Relaxed structures: WAs2

The amount of Sn in WAs2 was varied, by putting it in place of one W atom in cells of 36, 18 and 12 atoms. In each cell the atoms and the lattice relaxed.

Sn substituting for W in WAs2 (C2/m), 8.33% Sn, relaxed in r2SCAN:
36
Lattice="0.7443 5.2276 6.5843 0.7443 -5.2276 6.5843 9.1784 0 -0.0148" pbc="T T T"
As 3.505 0 0.615
Sn 0.873 0 1.358
As 5.941 0 2.938
As 1.465 -1.914 3.071
As 1.465 1.914 3.071
As 3.86 -1.786 3.455
As 8.289 0 3.468
As 3.86 1.786 3.455
W 9.248 -1.634 5.2
W 4.602 0 5.207
W 9.248 1.634 5.2
W 4.7 -3.359 5.286
W 4.7 3.359 5.286
As 2.031 -3.264 5.823
As 6.605 -1.663 5.849
As 2.006 0 5.819
As 6.605 1.663 5.849
As 2.031 3.264 5.823
As 8.603 -3.271 7.194
As 8.603 3.271 7.194
As 4.023 -1.654 7.277
As 8.576 0 7.283
As 4.023 1.654 7.277
W 5.987 -3.292 7.843
W 5.987 3.292 7.843
W 1.356 -1.551 7.922
W 5.97 0 7.901
W 1.356 1.551 7.922
As 6.812 -1.726 9.691
As 6.812 1.726 9.691
As 2.255 0 9.789
As 9.22 -1.674 10.165
As 4.68 0 10.215
As 9.22 1.674 10.165
W 10.103 0 12.037
As 7.387 0 12.591

Sn substituting for W in WAs2 (C2/m), 8.33% Sn, relaxed in PBEsol:
36
Lattice="0.7677 5.0769 6.6319 0.7677 -5.0769 6.6319 9.1739 0 0.0182" pbc="T T T"
As 3.474 0 0.666
Sn 0.83 0 1.359
As 5.97 0 3.045
As 1.489 -1.874 3.141
As 1.489 1.874 3.141
As 3.887 -1.739 3.51
As 3.887 1.739 3.51
As 8.332 0 3.554
W 4.737 -3.317 5.33
W 9.271 -1.641 5.289
W 4.633 0 5.273
W 9.271 1.641 5.289
W 4.737 3.317 5.33
As 2.082 -3.216 5.835
As 2.082 3.216 5.835
As 6.634 -1.648 5.906
As 2.038 0 5.855
As 6.634 1.648 5.906
As 8.597 -3.215 7.311
As 8.597 3.215 7.311
As 4.033 -1.634 7.358
As 8.585 0 7.366
As 4.033 1.634 7.358
W 6 -3.234 7.935
W 6 3.234 7.935
W 1.382 -1.535 7.966
W 5.975 0 7.964
W 1.382 1.535 7.966
As 6.835 -1.67 9.769
As 2.272 0 9.834
As 6.835 1.67 9.769
As 9.249 -1.625 10.235
As 4.696 0 10.238
As 9.249 1.625 10.235
W 10.127 0 12.113
As 7.442 0 12.644

Sn substituting for W in WAs2 (C2/m), 8.33% Sn, relaxed in HSE03:
36
Lattice="0.7429 5.1664 6.5842 0.7429 -5.1664 6.5842 9.147 0 -0.0132" pbc="T T T"
As 3.492 0 0.634
Sn 0.864 0 1.355
As 5.924 0 2.943
As 1.465 -1.896 3.087
As 1.465 1.896 3.087
As 3.85 -1.771 3.454
As 8.267 0 3.462
As 3.85 1.771 3.454
W 9.218 -1.631 5.199
W 4.588 0 5.204
W 9.218 1.631 5.199
W 4.686 -3.325 5.287
W 4.686 3.325 5.287
As 2.037 -3.229 5.812
As 6.588 -1.642 5.839
As 2.001 0 5.808
As 6.588 1.642 5.839
As 2.037 3.229 5.812
As 8.569 -3.237 7.206
As 8.569 3.237 7.206
As 4.003 -1.631 7.289
As 8.544 0 7.29
As 4.003 1.631 7.289
W 5.97 -3.25 7.847
W 5.97 3.25 7.847
W 1.352 -1.541 7.921
W 5.947 0 7.906
W 1.352 1.541 7.921
As 6.79 -1.703 9.699
As 6.79 1.703 9.699
As 2.248 0 9.791
As 9.184 -1.651 10.15
As 9.184 1.651 10.15
As 4.661 0 10.208
W 10.063 0 12.031
As 7.367 0 12.582

Sn substituting for W in WAs2 (C2/m), 8.33% Sn, relaxed in HSE06:
36
Lattice="0.7366 5.1702 6.5712 0.7366 -5.1702 6.5712 9.1312 0 -0.0202" pbc="T T T"
As 3.486 0 0.629
Sn 0.869 0 1.353
As 5.91 0 2.924
As 1.461 -1.894 3.078
As 1.461 1.894 3.078
As 3.839 -1.772 3.44
As 8.247 0 3.44
As 3.839 1.772 3.44
W 9.196 -1.628 5.18
W 4.575 0 5.186
W 9.196 1.628 5.18
W 4.669 -3.322 5.274
W 4.669 3.322 5.274
As 2.027 -3.226 5.8
As 6.571 -1.639 5.82
As 1.991 0 5.794
As 6.571 1.639 5.82
As 2.027 3.226 5.8
As 8.55 -3.237 7.183
As 8.55 3.237 7.183
As 3.991 -1.627 7.272
As 8.526 0 7.274
As 3.991 1.627 7.272
W 5.957 -3.247 7.825
W 5.957 3.247 7.825
W 1.344 -1.544 7.907
W 5.934 0 7.891
W 1.344 1.544 7.907
As 6.773 -1.704 9.679
As 6.773 1.704 9.679
As 2.238 0 9.773
As 9.16 -1.653 10.126
As 9.16 1.653 10.126
As 4.645 0 10.192
W 10.037 0 12.01
As 7.342 0 12.56

Sn substituting for W in WAs2 (C2/m), 16.7% Sn, relaxed in r2SCAN:
18
Lattice="4.6602 5.2376 -0.0215 -4.6602 5.2376 0.0215 -3.9249 0 6.65" pbc="T T T"
As -1.354 1.89 0.625
As -1.222 5.238 0.628
As -1.354 8.586 0.625
W 0.644 3.6 1.312
W 0.644 6.875 1.312
Sn -3.891 5.238 1.407
As -3.149 3.331 3.153
As 1.43 5.238 3.202
As -3.149 7.144 3.153
As -0.73 3.52 3.561
As -5.518 5.238 3.615
As -0.73 6.956 3.561
W -4.568 3.53 5.287
W -4.568 6.945 5.287
W 0.051 5.238 5.419
As -2.632 1.902 5.87
As -2.632 8.573 5.87
As -2.592 5.238 5.963

Sn substituting for W in WAs2 (C2/m), 16.7% Sn, relaxed in PBEsol:
18
Lattice="4.6703 5.0777 0.0024 -4.6703 5.0777 -0.0024 -3.8994 0 6.6624" pbc="T T T"
As -1.386 1.818 0.648
As -1.386 8.337 0.648
As -1.229 5.078 0.657
W 0.654 3.475 1.316
W 0.654 6.681 1.316
Sn -3.909 5.078 1.369
As -3.136 3.216 3.186
As 1.46 5.078 3.219
As -3.136 6.939 3.186
As -0.708 3.408 3.559
As -5.487 5.078 3.61
As -0.708 6.747 3.559
W -4.552 3.392 5.309
W -4.552 6.763 5.309
W 0.069 5.078 5.427
As -2.586 1.82 5.854
As -2.572 5.078 5.935
As -2.586 8.335 5.854

Sn substituting for W in WAs2 (C2/m), 16.7% Sn, relaxed in HSE03:
18
Lattice="4.6497 5.1444 -0.0192 -4.6497 5.1444 0.0192 -3.9127 0 6.6734" pbc="T T T"
As -1.367 1.848 0.634
As -1.367 8.44 0.634
As -1.214 5.144 0.656
W 0.645 3.519 1.322
W 0.645 6.77 1.322
Sn -3.882 5.144 1.401
As -3.136 3.269 3.191
As 1.434 5.144 3.22
As -3.136 7.02 3.191
As -0.73 3.454 3.559
As -5.493 5.144 3.615
As -0.73 6.835 3.559
W -4.552 3.445 5.307
W -4.552 6.843 5.307
W 0.037 5.144 5.424
As -2.608 1.858 5.88
As -2.608 8.431 5.88
As -2.599 5.144 5.957

Sn substituting for W in WAs2 (C2/m), 16.7% Sn, relaxed in HSE06:
18
Lattice="4.6406 5.1402 -0.0228 -4.6406 5.1402 0.0228 -3.9103 0 6.6704" pbc="T T T"
As -1.365 1.846 0.633
As -1.365 8.434 0.633
As -1.209 5.14 0.66
W 0.644 3.513 1.323
W 0.644 6.767 1.323
Sn -3.873 5.14 1.402
As -3.132 3.271 3.191
As 1.429 5.14 3.218
As -3.132 7.01 3.191
As -0.733 3.451 3.555
As -5.486 5.14 3.611
As -0.733 6.83 3.555
W -4.548 3.443 5.303
W -4.548 6.838 5.303
W 0.03 5.14 5.421
As -2.607 1.858 5.879
As -2.607 8.422 5.879
As -2.603 5.14 5.953

Sn substituting for W in WAs2 (C2/m), 25% Sn, relaxed in r2SCAN:
12
Lattice="-4.6525 1.7606 0.0764 0.1284 7.3816 0.044 -0.7048 -1.8971 -6.4477" pbc="T T T"
As -1.888 0.062 -6.026
As -1.996 3.448 -5.669
Sn -4.466 0.101 -5.088
W -4.674 3.522 -5.059
As -3.902 5.36 -3.42
As -3.796 1.864 -3.129
As -1.527 5.545 -3.003
As -1.355 1.72 -2.808
W -0.606 3.825 -1.326
W -0.614 7.043 -1.142
As -3.269 3.901 -0.719
As -3.28 7.08 -0.575

Sn substituting for W in WAs2 (C2/m), 25% Sn, relaxed in PBEsol:
12
Lattice="-4.658 1.7203 0.0643 0.1302 7.2172 0.0328 -0.719 -1.845 -6.4366" pbc="T T T"
As -1.931 0.076 -6.036
As -2.013 3.376 -5.625
Sn -4.511 0.129 -5.123
W -4.687 3.416 -5.058
As -3.927 5.239 -3.417
As -3.805 1.832 -3.095
As -1.528 5.44 -3.023
As -1.345 1.682 -2.809
W -0.601 3.76 -1.323
W -0.609 6.894 -1.138
As -3.264 3.797 -0.799
As -3.259 6.912 -0.591

Sn substituting for W in WAs2 (C2/m), 25% Sn, relaxed in HSE03:
12
Lattice="-4.6314 1.7796 0.082 0.0745 7.3207 0.0406 -0.6771 -1.8739 -6.4367" pbc="T T T"
As -1.894 0.089 -6.013
As -1.983 3.428 -5.648
Sn -4.436 0.116 -5.057
W -4.648 3.516 -5.051
As -3.91 5.361 -3.402
As -3.756 1.86 -3.137
As -1.548 5.54 -2.992
As -1.342 1.717 -2.804
W -0.657 3.815 -1.327
W -0.609 7.03 -1.114
As -3.337 3.855 -0.765
As -3.283 7.03 -0.574

Sn substituting for W in WAs2 (C2/m), 25% Sn, relaxed in HSE06:
12
Lattice="-4.6178 1.7957 0.0879 0.0549 7.3375 0.0371 -0.66 -1.8737 -6.4175" pbc="T T T"
As -1.879 0.101 -5.987
As -1.968 3.443 -5.635
Sn -4.399 0.109 -5.022
W -4.628 3.543 -5.035
As -3.901 5.393 -3.39
As -3.739 1.863 -3.147
As -1.552 5.564 -2.981
As -1.337 1.729 -2.791
W -0.679 3.829 -1.329
W -0.608 7.067 -1.101
As -3.362 3.861 -0.765
As -3.284 7.054 -0.571
